Computed properties of Ca2NdIn (Fm-3m)

This crystal was built from Sr2LaIn (Fm-3m; itself made from LiCa2In by substitution) by replacing La by Nd, then replacing Sr by Ca.

Structure relaxed by PBE in the program VASP. Relaxed separately: the machine-learned potential MACE-MPA-0.

Computing times, on virtual CPUs of a shared server
Method | k-points | One run
PBE (VASP) | 7×7×7 | 3 min on 2 CPUs
MACE-MPA-0 | n/a | under 1 s on 1 CPU
One run is the wall time to compute the 4-atom cell from scratch, at fixed geometry with those k-points, plus any analysis of its bands, orbitals and charges, which differs between methods.

A machine-learned potential finds that this structure, once disturbed, distorts and gains at least 199 meV per atom. The density of states is a broadened average over interpolated bands, and can be 20% or more from the value at the Fermi level itself. PBE: Without U the 4f levels lie too near the Fermi level. The Fermi velocity is from interpolated bands, which at times puts it 10 to 20% too low. The spins were started parallel, and another order may lie lower.

Property | Method and value
Formation energy (eV/atom) | PBE gives −0.112, MACE-MPA-0 gives −0.086
Spin moment per atom (μB) | PBE gives 1.15
Volume per atom (Å³) | PBE gives 32.62, MACE-MPA-0 gives 31.22
Density of states at E_F (states/eV per atom) | PBE gives 2.39
Mean Fermi velocity (10⁵ m/s) | PBE gives 1.2

It has no band gap in PBE, and the states at the Fermi level are mainly Nd f. All-electron PBE in the program FLEUR disagrees on the density of states at E_F, giving 4.73 states/eV per atom.

At 0 K, MACE-MPA-0 finds almost no stiffness against one strain.

{"space_group": "Fm-3m (No. 225)", "abc_angstrom": [8.052, 8.052, 8.052], "angles": [90, 90, 90], "sites": [["Ca", "8c", 0.25, 0.25, 0.25], ["In", "4b", 0, 0, 0.5], ["Nd", "4a", 0, 0, 0]]}